Relaxed structures: In3GaSe2S2

One point defect at a time was put into In3GaSe2S2: Ga-on-Se antisite (site 2 of 4); In vacancy (site 2 of 6); In vacancy (site 5 of 6). The perfect cell has 48 atoms. Its lattice was held, and the atoms relaxed.

In3GaSe2S2 (P3m1), relaxed in r2SCAN+D3(BJ):
{"group": "P3m1", "cell": {"a": 3.872, "c": 32.922}, "sites": [["Ga", "1a", 0, 0, 0.1672], ["Ga", "1a", 0, 0, 0.6671], ["In", "1a", 0, 0, 0.0876], ["In", "1a", 0, 0, 0.5878], ["In", "1b", "1/3", "2/3", 0.3242], ["In", "1b", "1/3", "2/3", 0.4088], ["In", "1b", "1/3", "2/3", 0.84], ["In", "1b", "1/3", "2/3", 0.9245], ["S", "1a", 0, 0, 0.2888], ["S", "1a", 0, 0, 0.9598], ["S", "1b", "1/3", "2/3", 0.0523], ["S", "1b", "1/3", "2/3", 0.1956], ["Se", "1a", 0, 0, 0.4496], ["Se", "1a", 0, 0, 0.799], ["Se", "1b", "1/3", "2/3", 0.5469], ["Se", "1b", "1/3", "2/3", 0.7008]]}

In3GaSe2S2 (P3m1), relaxed in rVV10:
{"group": "P3m1", "cell": {"a": 3.956, "c": 32.821}, "sites": [["Ga", "1a", 0, 0, 0.3321], ["Ga", "1a", 0, 0, 0.832], ["In", "1a", 0, 0, 0.4132], ["In", "1a", 0, 0, 0.9134], ["In", "1c", "2/3", "1/3", 0.0743], ["In", "1c", "2/3", "1/3", 0.1606], ["In", "1c", "2/3", "1/3", 0.5905], ["In", "1c", "2/3", "1/3", 0.6768], ["S", "1a", 0, 0, 0.0386], ["S", "1a", 0, 0, 0.7127], ["S", "1c", "2/3", "1/3", 0.8031], ["S", "1c", "2/3", "1/3", 0.9491], ["Se", "1a", 0, 0, 0.2024], ["Se", "1a", 0, 0, 0.5488], ["Se", "1c", "2/3", "1/3", 0.2974], ["Se", "1c", "2/3", "1/3", 0.4549]]}

A neutral Ga-on-Se antisite (site 2 of 4) in In3GaSe2S2 (P3m1), 48-atom cell, relaxed in r2SCAN+D3(BJ):
48
Lattice="5.8084 -3.3535 0 0 -6.7069 0 0 0 -32.9224" pbc="T T T"
S 0.153 -6.726 -31.785
S 4.03 -6.745 -31.678
S 2.081 -3.373 -31.675
In 2.068 -5.628 -30.554
In 4.059 -8.993 -30.532
In 0.147 -2.22 -30.546
In 1.805 -5.891 -27.752
In 0.007 -1.844 -27.758
In 4.223 -2.624 -27.723
Se 1.936 -3.429 -26.562
Se 4.06 -6.887 -26.547
Ga 1.679 -7.673 -25.255
Se 1.714 -5.486 -23.029
Se 5.576 -5.502 -23.032
Se 3.656 -2.146 -23.042
Ga 3.645 -6.624 -21.908
Ga 5.593 -3.266 -21.911
Ga 1.719 -3.247 -21.914
In 3.65 -6.626 -19.297
In 1.725 -3.257 -19.301
In 5.598 -3.266 -19.299
Se 1.721 -5.493 -17.96
Se 5.591 -5.503 -17.964
Se 3.663 -2.152 -17.954
Se 3.793 -6.668 -14.803
Se 1.857 -3.314 -14.803
Se 5.73 -3.315 -14.803
In 1.858 -5.55 -13.455
In 5.73 -5.55 -13.454
In 3.794 -2.197 -13.455
In 1.88 -5.557 -10.674
In 5.752 -5.557 -10.674
In 3.816 -2.204 -10.674
S 3.817 -6.675 -9.517
S 1.881 -3.322 -9.517
S 5.753 -3.322 -9.517
S 3.91 -8.935 -6.495
S 1.972 -5.581 -6.494
S 0.036 -2.226 -6.494
Ga 0.037 -6.699 -5.553
Ga 3.91 -6.699 -5.56
Ga 1.973 -3.345 -5.56
In 0.053 -6.703 -2.932
In 3.926 -6.704 -2.942
In 1.99 -3.349 -2.942
S 3.922 -8.938 -1.785
S 1.994 -5.583 -1.787
S 0.053 -2.236 -1.787

A neutral Ga-on-Se antisite (site 2 of 4) in In3GaSe2S2 (P3m1), 48-atom cell, relaxed in rVV10:
48
Lattice="5.9333 -3.4256 0 0 -6.8512 0 0 0 -32.8213" pbc="T T T"
S 0.16 -6.884 -31.788
S 4.118 -6.929 -31.665
S 2.164 -3.466 -31.656
In 0.163 -2.291 -30.586
In 4.172 -9.212 -30.469
In 2.118 -5.777 -30.546
In 1.823 -5.968 -27.691
In 0.055 -2.009 -27.732
In 4.441 -2.634 -27.595
Se 2.076 -3.499 -26.46
Se 4.127 -6.977 -26.437
Ga 1.599 -0.959 -25.121
Se 1.742 -5.587 -22.975
Se 5.69 -5.604 -22.97
Se 3.735 -2.181 -23.003
Ga 3.713 -6.763 -21.833
Ga 1.762 -3.297 -21.835
Ga 5.706 -3.315 -21.821
In 3.733 -6.759 -19.17
In 1.767 -3.321 -19.172
In 5.718 -3.323 -19.162
Se 1.765 -5.603 -17.81
Se 5.716 -5.614 -17.818
Se 3.741 -2.186 -17.801
Se 3.876 -6.808 -14.796
Se 1.898 -3.383 -14.795
Se 5.855 -3.384 -14.797
In 1.899 -5.667 -13.423
In 5.854 -5.667 -13.423
In 3.877 -2.242 -13.424
In 1.922 -5.677 -10.596
In 5.877 -5.677 -10.596
In 3.9 -2.252 -10.597
S 3.9 -6.82 -9.432
S 1.923 -3.393 -9.432
S 5.878 -3.394 -9.431
S 3.975 -9.132 -6.532
S 1.994 -5.706 -6.531
S 0.017 -2.279 -6.532
Ga 0.018 -6.848 -5.581
Ga 3.974 -6.848 -5.588
Ga 1.996 -3.422 -5.589
In 0.038 -6.854 -2.911
In 3.994 -6.856 -2.923
In 2.017 -3.428 -2.923
S 3.99 -9.137 -1.752
S 2.022 -5.709 -1.754
S 0.039 -2.293 -1.752

A neutral In vacancy (site 2 of 6) in In3GaSe2S2 (P3m1), 48-atom cell, spin-polarized, relaxed in r2SCAN+D3(BJ):
47
Lattice="5.8084 -3.3535 0 0 -6.7069 0 0 0 -32.9224" pbc="T T T"
S 3.87 -6.856 -31.494
S 1.929 -3.502 -31.494
S 5.804 -3.507 -31.494
In 1.931 -5.74 -30.332
In 5.804 -5.74 -30.321
In 3.868 -2.386 -30.332
In 1.929 -5.763 -27.543
In 5.804 -5.761 -27.529
In 3.87 -2.409 -27.543
Se 3.861 -6.883 -26.189
Se 1.938 -3.53 -26.189
Se 5.804 -3.522 -26.185
Se 5.804 -5.914 -23.049
Se 1.842 -5.912 -22.797
Se 3.957 -2.558 -22.797
Ga 3.899 -6.961 -21.797
Ga 1.9 -3.607 -21.797
Ga 5.804 -3.838 -21.742
Se 5.804 -4.417 -19.358
In 3.781 -6.274 -19.257
In 2.018 -2.92 -19.257
Se 3.985 -8.516 -18.022
Se 1.814 -5.162 -18.022
Se 5.804 -9.942 -14.92
Se 3.878 -6.566 -14.907
Se 1.921 -3.212 -14.907
In 3.873 -8.811 -13.577
In 1.926 -5.457 -13.577
In 5.804 -5.45 -13.539
In 3.87 -8.83 -10.785
In 1.929 -5.476 -10.785
In 5.804 -5.474 -10.754
S 5.804 -9.939 -9.599
S 3.86 -6.597 -9.605
S 1.939 -3.244 -9.605
S 1.932 -5.61 -6.437
S 5.804 -5.61 -6.438
S 3.868 -2.257 -6.437
Ga 3.868 -6.728 -5.5
Ga 1.932 -3.375 -5.5
Ga 5.804 -3.375 -5.5
In 3.868 -6.742 -2.871
In 1.931 -3.389 -2.871
In 5.804 -3.389 -2.871
S 1.932 -5.625 -1.707
S 5.804 -5.625 -1.706
S 3.868 -2.272 -1.707

A neutral In vacancy (site 2 of 6) in In3GaSe2S2 (P3m1), 48-atom cell, spin-polarized, relaxed in rVV10:
47
Lattice="5.9333 -3.4256 0 0 -6.8512 0 0 0 -32.8213" pbc="T T T"
S 3.953 -7.002 -31.456
S 1.971 -3.576 -31.456
S 5.929 -3.581 -31.457
In 1.972 -5.862 -30.28
In 5.929 -5.862 -30.268
In 3.952 -2.437 -30.28
In 1.97 -5.878 -27.44
In 5.929 -5.874 -27.425
In 3.954 -2.452 -27.44
Se 3.943 -7.022 -26.063
Se 1.981 -3.596 -26.063
Se 5.929 -3.588 -26.055
Se 5.929 -6.027 -23.027
Se 1.881 -6.034 -22.783
Se 4.043 -2.608 -22.783
Ga 3.982 -7.106 -21.739
Ga 5.929 -3.905 -21.695
Ga 1.942 -3.68 -21.739
Se 5.929 -4.489 -19.23
In 3.882 -6.406 -19.145
In 2.042 -2.98 -19.145
Se 4.101 -8.725 -17.922
Se 1.823 -5.3 -17.922
Se 5.929 -10.164 -14.925
Se 3.962 -6.715 -14.914
Se 1.962 -3.289 -14.914
In 3.955 -9.008 -13.557
In 1.969 -5.582 -13.557
In 5.929 -5.575 -13.515
In 3.953 -9.026 -10.712
In 1.971 -5.6 -10.712
In 5.929 -5.598 -10.678
S 5.929 -10.159 -9.512
S 3.943 -6.746 -9.518
S 1.981 -3.32 -9.518
S 1.973 -5.73 -6.47
S 5.929 -5.73 -6.471
S 3.951 -2.305 -6.47
Ga 3.951 -6.873 -5.515
Ga 1.973 -3.447 -5.515
Ga 5.929 -3.447 -5.515
In 3.951 -6.889 -2.835
In 1.973 -3.464 -2.835
In 5.929 -3.464 -2.835
S 1.973 -5.748 -1.658
S 5.929 -5.748 -1.658
S 3.951 -2.323 -1.658

A neutral In vacancy (site 5 of 6) in In3GaSe2S2 (P3m1), 48-atom cell, spin-polarized, relaxed in r2SCAN+D3(BJ):
{"group": "P31m", "cell": {"a": 6.707, "c": 32.922}, "sites": [["Ga", "1a", 0, 0, 0.1848], ["Ga", "1a", 0, 0, 0.668], ["Ga", "2b", "1/3", "2/3", 0.1556], ["Ga", "2b", "1/3", "2/3", 0.668], ["In", "1a", 0, 0, 0.5884], ["In", "2b", "1/3", "2/3", 0.071], ["In", "2b", "1/3", "2/3", 0.5884], ["In", "3c", 0, 0.666, 0.3197], ["In", "3c", 0, 0.6662, 0.8457], ["In", "3c", 0, 0.6682, 0.4045], ["In", "3c", 0, 0.6687, 0.9305], ["S", "1a", 0, 0, 0.2835], ["S", "1a", 0, 0, 0.966], ["S", "2b", "1/3", "2/3", 0.2843], ["S", "2b", "1/3", "2/3", 0.9656], ["S", "3c", 0, 0.6664, 0.1903], ["S", "3c", 0, 0.7112, 0.0626], ["Se", "1a", 0, 0, 0.4459], ["Se", "1a", 0, 0, 0.8046], ["Se", "2b", "1/3", "2/3", 0.4452], ["Se", "2b", "1/3", "2/3", 0.8044], ["Se", "3c", 0, 0.6666, 0.5473], ["Se", "3c", 0, 0.6667, 0.7017]]}

A neutral In vacancy (site 5 of 6) in In3GaSe2S2 (P3m1), 48-atom cell, spin-polarized, relaxed in rVV10:
{"group": "P31m", "cell": {"a": 6.851, "c": 32.821}, "sites": [["Ga", "1a", 0, 0, 0.3313], ["Ga", "1a", 0, 0, 0.8114], ["Ga", "2b", "1/3", "2/3", 0.3314], ["Ga", "2b", "1/3", "2/3", 0.8436], ["In", "1a", 0, 0, 0.4127], ["In", "2b", "1/3", "2/3", 0.4127], ["In", "2b", "1/3", "2/3", 0.932], ["In", "3c", 0, 0.6642, 0.6806], ["In", "3c", 0, 0.6668, 0.156], ["In", "3c", 0, 0.6677, 0.5939], ["In", "3c", 0, 0.6703, 0.0694], ["S", "1a", 0, 0, 0.0327], ["S", "1a", 0, 0, 0.7168], ["S", "2b", "1/3", "2/3", 0.034], ["S", "2b", "1/3", "2/3", 0.7167], ["S", "3c", 0, 0.667, 0.8075], ["S", "3c", 0, 0.712, 0.9382], ["Se", "1a", 0, 0, 0.1982], ["Se", "1a", 0, 0, 0.5517], ["Se", "2b", "1/3", "2/3", 0.198], ["Se", "2b", "1/3", "2/3", 0.5522], ["Se", "3c", 0, 0.6666, 0.2965], ["Se", "3c", 0, 0.6667, 0.4547]]}
